Relaxed structures: TiFeIrIn

In TiFeIrIn, a fraction x of the Ir atoms was replaced by Co. Every composition used one cell of 16 atoms with 4 of these sites, and the atoms and the lattice relaxed.

Ti4Fe4CoIr3In4 (P-43m), spin-polarized, relaxed in PBEsol (VASP):
{"group": "P-43m", "cell": {"a": 6.104}, "sites": [["Co", "1a", 0, 0, 0], ["Fe", "1b", 0.5, 0.5, 0.5], ["Fe", "3d", 0, 0, 0.5], ["In", "4e", 0.2428, 0.2428, 0.2428], ["Ir", "3c", 0, 0.5, 0.5], ["Ti", "4e", 0.2491, 0.2491, 0.7509]]}

Ti2Fe2CoIrIn2 (P-4m2), relaxed in r2SCAN (VASP):
{"group": "P-4m2", "cell": {"a": 4.311, "c": 6.115}, "sites": [["Co", "1c", 0.5, 0.5, 0.5], ["Fe", "1b", 0.5, 0.5, 0], ["Fe", "1d", 0, 0, 0.5], ["In", "2g", 0, 0.5, 0.7377], ["Ir", "1a", 0, 0, 0], ["Ti", "2g", 0, 0.5, 0.2513]]}

Ti2Fe2CoIrIn2 (P-4m2), relaxed in PBEsol (VASP):
{"group": "P-4m2", "cell": {"a": 4.281, "c": 6.075}, "sites": [["Co", "1c", 0.5, 0.5, 0.5], ["Fe", "1b", 0.5, 0.5, 0], ["Fe", "1d", 0, 0, 0.5], ["In", "2g", 0, 0.5, 0.7375], ["Ir", "1a", 0, 0, 0], ["Ti", "2g", 0, 0.5, 0.252]]}

Ti4Fe4Co3IrIn4 (P-43m), relaxed in PBEsol (VASP):
{"group": "P-43m", "cell": {"a": 6.017}, "sites": [["Co", "3c", 0, 0.5, 0.5], ["Fe", "1b", 0.5, 0.5, 0.5], ["Fe", "3d", 0, 0, 0.5], ["In", "4e", 0.2556, 0.2556, 0.2556], ["Ir", "1a", 0, 0, 0], ["Ti", "4e", 0.2513, 0.2513, 0.7487]]}

TiFeCoIn (F-43m), relaxed in r2SCAN (VASP):
{"group": "F-43m", "cell": {"a": 6.011}, "sites": [["Co", "4c", 0.25, 0.25, 0.25], ["Fe", "4d", 0.25, 0.25, 0.75], ["In", "4b", 0, 0, 0.5], ["Ti", "4a", 0, 0, 0]]}
